Relaxed structures: Ba2BiVN4

Hydrostatic pressure was applied to Ba2BiVN4. The atoms and the lattice relaxed at each pressure.

Ba2BiVN4 (P4mm), at 4 GPa, relaxed in r2SCAN (VASP):
{"group": "P4mm", "cell": {"a": 4.026, "c": 8.536}, "sites": [["Ba", "1a", 0, 0, 0.1902], ["Ba", "1b", 0.5, 0.5, 0.8745], ["Bi", "1a", 0, 0, 0.5948], ["N", "1a", 0, 0, 0.86], ["N", "1b", 0.5, 0.5, 0.194], ["N", "2c", 0, 0.5, 0.4469], ["V", "1b", 0.5, 0.5, 0.3926]]}

Ba2BiVN4 (P4mm), at 4 GPa, relaxed in PBEsol (VASP):
{"group": "P4mm", "cell": {"a": 3.995, "c": 8.451}, "sites": [["Ba", "1a", 0, 0, 0.1919], ["Ba", "1b", 0.5, 0.5, 0.8754], ["Bi", "1a", 0, 0, 0.5961], ["N", "1a", 0, 0, 0.862], ["N", "1b", 0.5, 0.5, 0.1921], ["N", "2c", 0, 0.5, 0.4449], ["V", "1b", 0.5, 0.5, 0.3927]]}

Ba2BiVN4 (P4mm), at 8 GPa, relaxed in r2SCAN (VASP):
{"group": "P4mm", "cell": {"a": 4.002, "c": 8.337}, "sites": [["Ba", "1a", 0, 0, 0.1867], ["Ba", "1b", 0.5, 0.5, 0.8679], ["Bi", "1a", 0, 0, 0.5961], ["N", "1a", 0, 0, 0.8652], ["N", "1b", 0.5, 0.5, 0.1906], ["N", "2c", 0, 0.5, 0.45], ["V", "1b", 0.5, 0.5, 0.3934]]}

Ba2BiVN4 (P4mm), at 8 GPa, relaxed in PBEsol (VASP):
{"group": "P4mm", "cell": {"a": 3.966, "c": 8.273}, "sites": [["Ba", "1a", 0, 0, 0.1885], ["Ba", "1b", 0.5, 0.5, 0.8699], ["Bi", "1a", 0, 0, 0.5979], ["N", "1a", 0, 0, 0.8672], ["N", "1b", 0.5, 0.5, 0.1888], ["N", "2c", 0, 0.5, 0.4472], ["V", "1b", 0.5, 0.5, 0.3931]]}

Ba2BiVN4 (P4mm), at 16 GPa, relaxed in r2SCAN (VASP):
{"group": "P4mm", "cell": {"a": 3.944, "c": 8.099}, "sites": [["Ba", "1a", 0, 0, 0.1845], ["Ba", "1b", 0.5, 0.5, 0.861], ["Bi", "1a", 0, 0, 0.5985], ["N", "1a", 0, 0, 0.8706], ["N", "1b", 0.5, 0.5, 0.1856], ["N", "2c", 0, 0.5, 0.4531], ["V", "1b", 0.5, 0.5, 0.3937]]}

Ba2BiVN4 (P4mm), at 16 GPa, relaxed in PBEsol (VASP):
{"group": "P4mm", "cell": {"a": 3.909, "c": 8.034}, "sites": [["Ba", "1a", 0, 0, 0.1861], ["Ba", "1b", 0.5, 0.5, 0.8618], ["Bi", "1a", 0, 0, 0.6006], ["N", "1a", 0, 0, 0.8735], ["N", "1b", 0.5, 0.5, 0.1837], ["N", "2c", 0, 0.5, 0.4505], ["V", "1b", 0.5, 0.5, 0.3934]]}
